Relaxed structures: Cu2CdHfO4

Biaxial strain was applied to Cu2CdHfO4 in the (001) plane. Positive strain is tensile. Indices refer to the conventional cell of the ordered crystal (C2/m). The atoms and the rest of the lattice relaxed, so that the only stress is the imposed one.

Cu2CdHfO4 (C2/m), +1% biaxial strain in the (001) plane, relaxed in PBE (VASP):
{"group": "C2/m", "cell": {"a": 11.955, "b": 3.341, "c": 6.064, "beta": 103.16}, "sites": [["Cd", "2b", 0, 0.5, 0], ["Cu", "4i", 0.2455, 0, 0.3011], ["Hf", "2c", 0, 0, 0.5], ["O", "4i", 0.0863, 0, 0.2372], ["O", "4i", 0.0955, 0.5, 0.6635]]}

Cu2CdHfO4 (C2/m), +2% biaxial strain in the (001) plane, relaxed in PBE (VASP):
{"group": "C2/m", "cell": {"a": 12.074, "b": 3.374, "c": 6.011, "beta": 104.14}, "sites": [["Cd", "2b", 0, 0.5, 0], ["Cu", "4i", 0.246, 0, 0.3007], ["Hf", "2c", 0, 0, 0.5], ["O", "4i", 0.087, 0, 0.2399], ["O", "4i", 0.0957, 0.5, 0.666]]}

Cu2CdHfO4 (C2/m), +3% biaxial strain in the (001) plane, relaxed in PBE (VASP):
{"group": "C2/m", "cell": {"a": 12.194, "b": 3.407, "c": 5.958, "beta": 105.06}, "sites": [["Cd", "2b", 0, 0.5, 0], ["Cu", "4i", 0.2463, 0, 0.3003], ["Hf", "2c", 0, 0, 0.5], ["O", "4i", 0.0878, 0, 0.2426], ["O", "4i", 0.0958, 0.5, 0.6684]]}

Cu2CdHfO4 (C2/m), +3% biaxial strain in the (001) plane, other dimensions held, relaxed in PBE (VASP):
{"group": "C2/m", "cell": {"a": 12.191, "b": 3.407, "c": 6.124, "beta": 102.41}, "sites": [["Cd", "2b", 0, 0.5, 0], ["Cu", "4i", 0.2453, 0, 0.3061], ["Hf", "2c", 0, 0, 0.5], ["O", "4i", 0.0861, 0, 0.2367], ["O", "4i", 0.0958, 0.5, 0.655]]}
